Relaxed structures: SrMg3Ag2

One point defect at a time was put into SrMg3Ag2: Mg vacancy; Ag vacancy; Ag interstitial. The perfect cell has 36 atoms. Its lattice was held, and the atoms relaxed.

A neutral Mg vacancy in SrMg3Ag2 (P6/mmm), 36-atom cell, relaxed in r2SCAN:
{"group": "C2/m", "cell": {"a": 18.14, "b": 10.473, "c": 10.973, "beta": 123.44}, "sites": [["Ag", "8j", 0.0816, 0.331, 0.251], ["Ag", "8j", 0.0837, 0.1703, 0.7533], ["Ag", "8j", 0.2484, 0.3313, 0.7485], ["Mg", "2b", 0, 0.5, 0], ["Mg", "4e", 0.25, 0.25, 0], ["Mg", "4f", 0.25, 0.25, 0.5], ["Mg", "4i", 0.1659, 0.5, 0.4998], ["Mg", "4i", 0.1669, 0, 0.0015], ["Mg", "8j", 0.082, 0.2414, 0.5009], ["Mg", "8j", 0.0841, 0.2498, 0.0029], ["Sr", "4i", 0.0822, 0.5, 0.7475], ["Sr", "4i", 0.0828, 0, 0.2499], ["Sr", "4i", 0.2497, 0.5, 0.2488]]}

A neutral Mg vacancy in SrMg3Ag2 (P6/mmm), 36-atom cell, relaxed in PBEsol:
{"group": "C2/m", "cell": {"a": 17.955, "b": 10.367, "c": 10.88, "beta": 123.37}, "sites": [["Ag", "8j", 0.0816, 0.331, 0.2514], ["Ag", "8j", 0.0842, 0.1645, 0.7537], ["Ag", "8j", 0.2477, 0.3301, 0.7479], ["Mg", "2b", 0, 0.5, 0], ["Mg", "4e", 0.25, 0.25, 0], ["Mg", "4f", 0.25, 0.25, 0.5], ["Mg", "4i", 0.1643, 0.5, 0.5003], ["Mg", "4i", 0.1682, 0, 0.0044], ["Mg", "8j", 0.0818, 0.2356, 0.5004], ["Mg", "8j", 0.0839, 0.2498, 0.0022], ["Sr", "4i", 0.0818, 0.5, 0.7466], ["Sr", "4i", 0.0833, 0, 0.2491], ["Sr", "4i", 0.2486, 0.5, 0.2482]]}

A neutral Ag vacancy in SrMg3Ag2 (P6/mmm), 36-atom cell, relaxed in r2SCAN:
{"group": "R32", "cell": {"a": 10.473, "c": 27.471}, "sites": [["Ag", "3b", 0, 0, 0.5], ["Ag", "6c", 0, 0, 0.1651], ["Ag", "6c", 0, 0, 0.3329], ["Ag", "9d", 0, 0.3381, 0], ["Ag", "9e", 0, 0.3324, 0.5], ["Mg", "18f", 0.0001, 0.1675, 0.9176], ["Mg", "18f", 0.0004, 0.1669, 0.5835], ["Mg", "18f", 0.0006, 0.1668, 0.7504], ["Sr", "9d", 0, 0.667, 0], ["Sr", "9e", 0, 0.6664, 0.5]]}

A neutral Ag vacancy in SrMg3Ag2 (P6/mmm), 36-atom cell, relaxed in PBEsol:
{"group": "R32", "cell": {"a": 10.367, "c": 27.258}, "sites": [["Ag", "3b", 0, 0, 0.5], ["Ag", "6c", 0, 0, 0.1649], ["Ag", "6c", 0, 0, 0.3329], ["Ag", "9d", 0, 0.34, 0], ["Ag", "9e", 0, 0.3331, 0.5], ["Mg", "18f", 0.0003, 0.1673, 0.9183], ["Mg", "18f", 0.0003, 0.1668, 0.5834], ["Mg", "18f", 0.0005, 0.1667, 0.7505], ["Sr", "9d", 0, 0.6667, 0], ["Sr", "9e", 0, 0.6663, 0.5]]}

A neutral Ag interstitial in SrMg3Ag2 (P6/mmm), 36-atom cell, relaxed in r2SCAN:
{"group": "R-3m", "cell": {"a": 10.473, "c": 27.471}, "sites": [["Ag", "3b", 0, 0, 0.5], ["Ag", "36i", 0.0002, 0.3379, 0.7497], ["Mg", "9d", 0, 0.5, 0.5], ["Mg", "9e", 0, 0.5, 0], ["Mg", "18h", 0.0041, 0.502, 0.6646], ["Mg", "18h", 0.0097, 0.5048, 0.1657], ["Sr", "6c", 0, 0, 0.0851], ["Sr", "6c", 0, 0, 0.2476], ["Sr", "6c", 0, 0, 0.399]]}

A neutral Ag interstitial in SrMg3Ag2 (P6/mmm), 36-atom cell, relaxed in PBEsol:
{"group": "R-3m", "cell": {"a": 10.367, "c": 27.258}, "sites": [["Ag", "3b", 0, 0, 0.5], ["Ag", "36i", 0.0002, 0.339, 0.7497], ["Mg", "9d", 0, 0.5, 0.5], ["Mg", "9e", 0, 0.5, 0], ["Mg", "18h", 0.004, 0.502, 0.6644], ["Mg", "18h", 0.0089, 0.5045, 0.1653], ["Sr", "6c", 0, 0, 0.0852], ["Sr", "6c", 0, 0, 0.2477], ["Sr", "6c", 0, 0, 0.3985]]}
